Relaxed structures: Sr3Pd3Ga2Sn

The Sn and Ga atoms of Sr3Pd3Ga2Sn were arranged in different patterns on the sites that they share. All patterns used one cell of 18 atoms with 6 of these sites, and the atoms and the lattice relaxed.

Sr3Pd3Ga2Sn (Ima2), relaxed in PBEsol:
{"group": "Ima2", "cell": {"a": 8.685, "b": 12.661, "c": 7.28}, "sites": [["Ga", "4b", 0.25, 0.0007, 0.2594], ["Ga", "4b", 0.25, 0.6175, 0.1088], ["Pd", "4a", 0, 0, 0.4921], ["Pd", "4b", 0.25, 0.1636, 0.0028], ["Pd", "4b", 0.25, 0.6676, 0.4952], ["Sn", "4b", 0.25, 0.1186, 0.6166], ["Sr", "4a", 0, 0, 0.9168], ["Sr", "8c", 0.005, 0.7082, 0.7881]]}

Sr3Pd3Ga2Sn (Cm), relaxed in PBEsol:
{"group": "Cm", "cell": {"a": 14.557, "b": 8.737, "c": 7.438, "beta": 120.4}, "sites": [["Ga", "2a", 0.1354, 0.5, 0.8335], ["Ga", "2a", 0.2477, 0.5, 0.2453], ["Ga", "2a", 0.3636, 0, 0.99], ["Ga", "2a", 0.3666, 0.5, 0.0673], ["Pd", "2a", 0.0675, 0.5, 0.2333], ["Pd", "2a", 0.0749, 0, 0.3395], ["Pd", "2a", 0.4233, 0.5, 0.5925], ["Pd", "2a", 0.4258, 0, 0.7055], ["Pd", "4b", 0.2521, 0.2519, 0.0138], ["Sn", "2a", 0.1404, 0, 0.7618], ["Sn", "2a", 0.2512, 0, 0.2693], ["Sr", "4b", 0.0332, 0.223, 0.988], ["Sr", "4b", 0.2499, 0.2729, 0.5896], ["Sr", "4b", 0.4666, 0.2211, 0.4218]]}

Sr3Pd3Ga2Sn (Imm2), relaxed in PBEsol:
{"group": "Imm2", "cell": {"a": 8.713, "b": 12.7, "c": 7.236}, "sites": [["Ga", "2a", 0, 0, 0.4958], ["Ga", "2b", 0, 0.5, 0.9805], ["Ga", "4d", 0, 0.3853, 0.6363], ["Pd", "4c", 0.2433, 0.5, 0.7556], ["Pd", "4d", 0, 0.1665, 0.7457], ["Pd", "4d", 0, 0.3368, 0.2622], ["Sn", "4d", 0, 0.1204, 0.1361], ["Sr", "4c", 0.2467, 0.5, 0.3331], ["Sr", "8e", 0.2497, 0.2922, 0.9626]]}
